Relaxed structures: Y6CP2S3

In Y6CP2S3, every P atom was replaced by As or Sb. Each began in the structure of Y6CP2S3, and the atoms and the lattice relaxed within its symmetry.

Y6CP2S3 (C2/m), relaxed in SG4 (VASP):
{"group": "C2/m", "cell": {"a": 16.821, "b": 3.824, "c": 7.771, "beta": 103.49}, "sites": [["C", "2a", 0, 0, 0], ["P", "4i", 0.1662, 0.5, 0.3327], ["S", "2c", 0, 0, 0.5], ["S", "4i", 0.1692, 0.5, 0.8355], ["Y", "4i", 0, 0.5, 0.78], ["Y", "4i", 0.1532, 0, 0.0787], ["Y", "4i", 0.1663, 0, 0.5807]]}

Y6CAs2S3 (C2/m), relaxed in PBEsol (VASP):
{"group": "C2/m", "cell": {"a": 16.995, "b": 3.866, "c": 7.86, "beta": 102.98}, "sites": [["As", "4i", 0.1667, 0.5, 0.3331], ["C", "2a", 0, 0, 0], ["S", "2c", 0, 0, 0.5], ["S", "4i", 0.1687, 0.5, 0.8358], ["Y", "4i", 0.001, 0.5, 0.7828], ["Y", "4i", 0.1512, 0, 0.0726], ["Y", "4i", 0.1636, 0, 0.5856]]}

Y6CAs2S3 (C2/m), relaxed in SG4 (VASP):
{"group": "C2/m", "cell": {"a": 16.968, "b": 3.861, "c": 7.851, "beta": 102.95}, "sites": [["As", "4i", 0.1668, 0.5, 0.3333], ["C", "2a", 0, 0, 0], ["S", "2c", 0, 0, 0.5], ["S", "4i", 0.1689, 0.5, 0.836], ["Y", "4i", 0.0011, 0.5, 0.7826], ["Y", "4i", 0.1514, 0, 0.0727], ["Y", "4i", 0.1636, 0, 0.5858]]}

Y6CSb2S3 (C2/m), relaxed in PBEsol (VASP):
{"group": "C2/m", "cell": {"a": 17.971, "b": 3.923, "c": 8.026, "beta": 100.58}, "sites": [["C", "2a", 0, 0, 0], ["S", "2c", 0, 0, 0.5], ["S", "4i", 0.1537, 0.5, 0.8187], ["Sb", "4i", 0.1745, 0.5, 0.3212], ["Y", "4i", 0.003, 0.5, 0.2187], ["Y", "4i", 0.1365, 0, 0.0422], ["Y", "4i", 0.1521, 0, 0.5837]]}

Y6CSb2S3 (C2/m), relaxed in SG4 (VASP):
{"group": "C2/m", "cell": {"a": 17.93, "b": 3.916, "c": 8.016, "beta": 100.4}, "sites": [["C", "2a", 0, 0, 0], ["S", "2c", 0, 0, 0.5], ["S", "4i", 0.154, 0.5, 0.8175], ["Sb", "4i", 0.175, 0.5, 0.3201], ["Y", "4i", 0.003, 0.5, 0.2191], ["Y", "4i", 0.1368, 0, 0.0409], ["Y", "4i", 0.1519, 0, 0.5826]]}

Y6CAs2S3 (C2/m), held on the lattice of Y6CP2S3, relaxed in r2SCAN (VASP):
{"group": "C2/m", "cell": {"a": 17.074, "b": 3.876, "c": 7.88, "beta": 103.63}, "sites": [["As", "4i", 0.1667, 0.5, 0.3335], ["C", "2a", 0, 0, 0], ["S", "2c", 0, 0, 0.5], ["S", "4i", 0.1686, 0.5, 0.8361], ["Y", "4i", 0.0007, 0.5, 0.7831], ["Y", "4i", 0.1511, 0, 0.0738], ["Y", "4i", 0.1641, 0, 0.5852]]}

Y6CAs2S3 (C2/m), held on the lattice of Y6CP2S3, relaxed in PBEsol (VASP):
{"group": "C2/m", "cell": {"a": 16.847, "b": 3.829, "c": 7.781, "beta": 103.5}, "sites": [["As", "4i", 0.1667, 0.5, 0.3341], ["C", "2a", 0, 0, 0], ["S", "2c", 0, 0, 0.5], ["S", "4i", 0.1695, 0.5, 0.8369], ["Y", "4i", 0.0012, 0.5, 0.7819], ["Y", "4i", 0.1521, 0, 0.0736], ["Y", "4i", 0.1638, 0, 0.5869]]}

Y6CAs2S3 (C2/m), held on the lattice of Y6CP2S3, relaxed in SG4 (VASP):
{"group": "C2/m", "cell": {"a": 16.82, "b": 3.823, "c": 7.77, "beta": 103.49}, "sites": [["As", "4i", 0.1667, 0.5, 0.3343], ["C", "2a", 0, 0, 0], ["S", "2c", 0, 0, 0.5], ["S", "4i", 0.1697, 0.5, 0.8371], ["Y", "4i", 0.0013, 0.5, 0.7817], ["Y", "4i", 0.1523, 0, 0.0737], ["Y", "4i", 0.1638, 0, 0.5872]]}
